Relaxed structures: PdNiGe2

A uniaxial stress strained PdNiGe2 along [001]. Positive strain is tensile. Indices refer to the conventional cell of the ordered crystal (Pmn21). The atoms and the rest of the lattice relaxed, so that the only stress is the imposed one.

PdNiGe2 (Pmn21), -1% uniaxial strain along [001], relaxed in PBEsol (VASP):
{"group": "Pmn2_1", "cell": {"a": 3.536, "b": 5.547, "c": 5.919}, "sites": [["Ge", "2a", 0, 0.4257, 0.09], ["Ge", "2a", 0, 0.9419, 0.4138], ["Ni", "2a", 0, 0.7536, 0.81], ["Pd", "2a", 0, 0.2616, 0.6861]]}

PdNiGe2 (Pmn21), +1% uniaxial strain along [001], relaxed in PBEsol (VASP):
{"group": "Pmn2_1", "cell": {"a": 3.5, "b": 5.527, "c": 6.039}, "sites": [["Ge", "2a", 0, 0.4257, 0.0864], ["Ge", "2a", 0, 0.9441, 0.4161], ["Ni", "2a", 0, 0.7526, 0.8095], ["Pd", "2a", 0, 0.2605, 0.688]]}

PdNiGe2 (Pmn21), +2% uniaxial strain along [001], relaxed in PBEsol (VASP):
{"group": "Pmn2_1", "cell": {"a": 3.478, "b": 5.522, "c": 6.099}, "sites": [["Ge", "2a", 0, 0.4257, 0.0844], ["Ge", "2a", 0, 0.9452, 0.4174], ["Ni", "2a", 0, 0.752, 0.8093], ["Pd", "2a", 0, 0.2599, 0.689]]}

PdNiGe2 (Pmn21), +2% uniaxial strain along [001], other dimensions held, relaxed in PBEsol (VASP):
{"group": "Pmn2_1", "cell": {"a": 3.518, "b": 5.536, "c": 6.099}, "sites": [["Ge", "2a", 0, 0.4268, 0.0859], ["Ge", "2a", 0, 0.9459, 0.4158], ["Ni", "2a", 0, 0.7514, 0.8088], ["Pd", "2a", 0, 0.2594, 0.6896]]}
